Relaxed structures: Ti5Si3

In Ti5Si3, one Ti atom in 20 (15-fold site) was replaced by Cr, Ni or Ru. All runs used one cell of 32 atoms, in which the atoms and the lattice relaxed.

Cr substituting for Ti (15-fold site) in Ti5Si3 (P63/mcm), 1 in 20, spin-polarized, relaxed in r2SCAN:
{"group": "Amm2", "cell": {"a": 10.224, "b": 12.798, "c": 7.47}, "sites": [["Cr", "2b", 0.5, 0, 0.2649], ["Si", "2a", 0, 0, 0.6072], ["Si", "2b", 0.5, 0, 0.6087], ["Si", "4c", 0.2525, 0, 0.3921], ["Si", "4d", 0, 0.1961, 0.1952], ["Si", "4e", 0.5, 0.1934, 0.1975], ["Si", "8f", 0.2496, 0.1962, 0.8033], ["Ti", "2a", 0, 0, 0.2514], ["Ti", "4c", 0.2503, 0, 0.7456], ["Ti", "4d", 0, 0.1246, 0.8746], ["Ti", "4e", 0.5, 0.1238, 0.8758], ["Ti", "8f", 0.1253, 0.1667, 0.4989], ["Ti", "8f", 0.2496, 0.1238, 0.1228], ["Ti", "8f", 0.3756, 0.1683, 0.5017]]}

Cr substituting for Ti (15-fold site) in Ti5Si3 (P63/mcm), 1 in 20, spin-polarized, relaxed in PBEsol:
{"group": "Amm2", "cell": {"a": 10.114, "b": 12.674, "c": 7.438}, "sites": [["Cr", "2b", 0.5, 0, 0.2722], ["Si", "2a", 0, 0, 0.6075], ["Si", "2b", 0.5, 0, 0.6068], ["Si", "4c", 0.2561, 0, 0.3919], ["Si", "4d", 0, 0.1966, 0.1957], ["Si", "4e", 0.5, 0.1908, 0.1979], ["Si", "8f", 0.2494, 0.1966, 0.8026], ["Ti", "2a", 0, 0, 0.252], ["Ti", "4c", 0.2493, 0, 0.745], ["Ti", "4d", 0, 0.1239, 0.876], ["Ti", "4e", 0.5, 0.1237, 0.876], ["Ti", "8f", 0.1258, 0.1666, 0.4988], ["Ti", "8f", 0.251, 0.1225, 0.1214], ["Ti", "8f", 0.3759, 0.1687, 0.5015]]}

Ni substituting for Ti (15-fold site) in Ti5Si3 (P63/mcm), 1 in 20, relaxed in r2SCAN:
{"group": "Amm2", "cell": {"a": 10.227, "b": 12.703, "c": 7.479}, "sites": [["Ni", "2a", 0, 0, 0.2825], ["Si", "2a", 0, 0, 0.6053], ["Si", "2b", 0.5, 0, 0.6059], ["Si", "4c", 0.2433, 0, 0.3921], ["Si", "4d", 0, 0.1886, 0.1991], ["Si", "4e", 0.5, 0.1963, 0.1952], ["Si", "8f", 0.2515, 0.1963, 0.8025], ["Ti", "2b", 0.5, 0, 0.2518], ["Ti", "4c", 0.2499, 0, 0.7434], ["Ti", "4d", 0, 0.1235, 0.8731], ["Ti", "4e", 0.5, 0.1237, 0.8749], ["Ti", "8f", 0.1241, 0.1701, 0.5034], ["Ti", "8f", 0.2519, 0.1221, 0.1205], ["Ti", "8f", 0.3738, 0.1667, 0.4983]]}

Ni substituting for Ti (15-fold site) in Ti5Si3 (P63/mcm), 1 in 20, relaxed in PBEsol:
{"group": "Amm2", "cell": {"a": 10.136, "b": 12.632, "c": 7.44}, "sites": [["Ni", "2a", 0, 0, 0.2792], ["Si", "2a", 0, 0, 0.6054], ["Si", "2b", 0.5, 0, 0.6053], ["Si", "4c", 0.2435, 0, 0.3925], ["Si", "4d", 0, 0.1896, 0.1997], ["Si", "4e", 0.5, 0.1966, 0.1954], ["Si", "8f", 0.2512, 0.1967, 0.8022], ["Ti", "2b", 0.5, 0, 0.2511], ["Ti", "4c", 0.25, 0, 0.7441], ["Ti", "4d", 0, 0.1227, 0.8747], ["Ti", "4e", 0.5, 0.1232, 0.8753], ["Ti", "8f", 0.1241, 0.17, 0.5035], ["Ti", "8f", 0.2515, 0.1217, 0.12], ["Ti", "8f", 0.3738, 0.1667, 0.4983]]}

Ru substituting for Ti (15-fold site) in Ti5Si3 (P63/mcm), 1 in 20, relaxed in r2SCAN:
{"group": "Amm2", "cell": {"a": 10.199, "b": 12.707, "c": 7.499}, "sites": [["Ru", "2a", 0, 0, 0.2793], ["Si", "2a", 0, 0, 0.6076], ["Si", "2b", 0.5, 0, 0.6075], ["Si", "4c", 0.2411, 0, 0.3929], ["Si", "4d", 0, 0.1902, 0.1982], ["Si", "4e", 0.5, 0.1965, 0.1946], ["Si", "8f", 0.251, 0.1964, 0.8026], ["Ti", "2b", 0.5, 0, 0.2521], ["Ti", "4c", 0.2511, 0, 0.7432], ["Ti", "4d", 0, 0.1238, 0.8756], ["Ti", "4e", 0.5, 0.124, 0.8753], ["Ti", "8f", 0.1244, 0.1704, 0.503], ["Ti", "8f", 0.2504, 0.1224, 0.1199], ["Ti", "8f", 0.3738, 0.1665, 0.498]]}

Ru substituting for Ti (15-fold site) in Ti5Si3 (P63/mcm), 1 in 20, relaxed in PBEsol:
{"group": "Amm2", "cell": {"a": 10.113, "b": 12.638, "c": 7.457}, "sites": [["Ru", "2a", 0, 0, 0.2776], ["Si", "2a", 0, 0, 0.608], ["Si", "2b", 0.5, 0, 0.6068], ["Si", "4c", 0.2419, 0, 0.3932], ["Si", "4d", 0, 0.191, 0.1985], ["Si", "4e", 0.5, 0.1968, 0.1948], ["Si", "8f", 0.2508, 0.1968, 0.8022], ["Ti", "2b", 0.5, 0, 0.2515], ["Ti", "4c", 0.2513, 0, 0.744], ["Ti", "4d", 0, 0.1231, 0.8769], ["Ti", "4e", 0.5, 0.1235, 0.8757], ["Ti", "8f", 0.1244, 0.17, 0.5027], ["Ti", "8f", 0.25, 0.1219, 0.1195], ["Ti", "8f", 0.3737, 0.1666, 0.4981]]}
